Relaxed structures: SiGe

One point defect at a time was put into SiGe: Ge-on-Si antisite; Ge vacancy; Si interstitial. The perfect cell has 64 atoms. Its lattice was held, and the atoms relaxed.

A neutral Ge-on-Si antisite in SiGe (R-3m), 64-atom cell, relaxed in PBEsol:
{"group": "R3m", "cell": {"a": 15.695, "c": 19.193}, "sites": [["Ge", "3a", 0, 0, 0.0641], ["Ge", "3a", 0, 0, 0.561], ["Ge", "3a", 0, 0, 0.937], ["Ge", "9b", 0, 0.5, 0.561], ["Ge", "9b", 0.0833, 0.1667, 0.6057], ["Ge", "9b", 0.0835, 0.1671, 0.228], ["Ge", "9b", 0.1667, 0.0833, 0.2723], ["Ge", "9b", 0.1668, 0.3335, 0.2725], ["Ge", "9b", 0.1671, 0.0836, 0.8939], ["Ge", "18c", 0, 0.25, 0.561], ["Ge", "18c", 0, 0.25, 0.939], ["Si", "3a", 0, 0, 0.436], ["Si", "9b", 0, 0.5, 0.064], ["Si", "9b", 0, 0.5, 0.436], ["Si", "9b", 0.0833, 0.1667, 0.7307], ["Si", "9b", 0.0846, 0.1692, 0.1033], ["Si", "9b", 0.1666, 0.0833, 0.3973], ["Si", "9b", 0.1668, 0.0834, 0.7691], ["Si", "18c", 0, 0.2506, 0.064], ["Si", "18c", 0.0003, 0.25, 0.436]]}

A neutral Ge vacancy in SiGe (R-3m), 64-atom cell, spin-polarized, relaxed in PBEsol:
{"group": "R3m", "cell": {"a": 15.695, "c": 19.193}, "sites": [["Ge", "3a", 0, 0, 0.5606], ["Ge", "9b", 0.0014, 0.5007, 0.5611], ["Ge", "9b", 0.0832, 0.1664, 0.2274], ["Ge", "9b", 0.0837, 0.1674, 0.6052], ["Ge", "9b", 0.1334, 0.0667, 0.899], ["Ge", "9b", 0.167, 0.3339, 0.273], ["Ge", "9b", 0.167, 0.0835, 0.2725], ["Ge", "18c", 0.0027, 0.253, 0.5606], ["Ge", "18c", 0.0921, 0.424, 0.6048], ["Si", "3a", 0, 0, 0.0559], ["Si", "3a", 0, 0, 0.4356], ["Si", "9b", 0.0001, 0.5, 0.4359], ["Si", "9b", 0.0818, 0.1636, 0.101], ["Si", "9b", 0.0831, 0.1661, 0.7304], ["Si", "9b", 0.1637, 0.0818, 0.7722], ["Si", "9b", 0.1672, 0.0836, 0.3977], ["Si", "9b", 0.1676, 0.3353, 0.3989], ["Si", "18c", 0.0001, 0.251, 0.4355], ["Si", "18c", 0.0845, 0.4177, 0.73]]}

A neutral Si interstitial in SiGe (R-3m), 64-atom cell, relaxed in PBEsol:
{"group": "R3m", "cell": {"a": 15.695, "c": 19.193}, "sites": [["Ge", "3a", 0, 0, 0.5601], ["Ge", "3a", 0, 0, 0.9434], ["Ge", "9b", 0.0006, 0.5003, 0.9388], ["Ge", "9b", 0.083, 0.1659, 0.605], ["Ge", "9b", 0.0832, 0.1664, 0.2279], ["Ge", "9b", 0.1665, 0.0832, 0.2724], ["Ge", "9b", 0.1672, 0.3345, 0.8936], ["Ge", "9b", 0.1702, 0.0851, 0.8951], ["Ge", "18c", 0.0018, 0.2524, 0.9395], ["Ge", "18c", 0.0837, 0.4166, 0.2279], ["Si", "3a", 0, 0, 0.0695], ["Si", "3a", 0, 0, 0.4355], ["Si", "3a", 0, 0, 0.8073], ["Si", "9b", 0.0074, 0.5037, 0.0632], ["Si", "9b", 0.0837, 0.1674, 0.7298], ["Si", "9b", 0.0838, 0.1676, 0.1034], ["Si", "9b", 0.1666, 0.0833, 0.3974], ["Si", "9b", 0.1671, 0.3342, 0.769], ["Si", "9b", 0.1744, 0.0872, 0.7673], ["Si", "18c", 0.0005, 0.2501, 0.0644], ["Si", "18c", 0.0846, 0.4163, 0.1031]]}
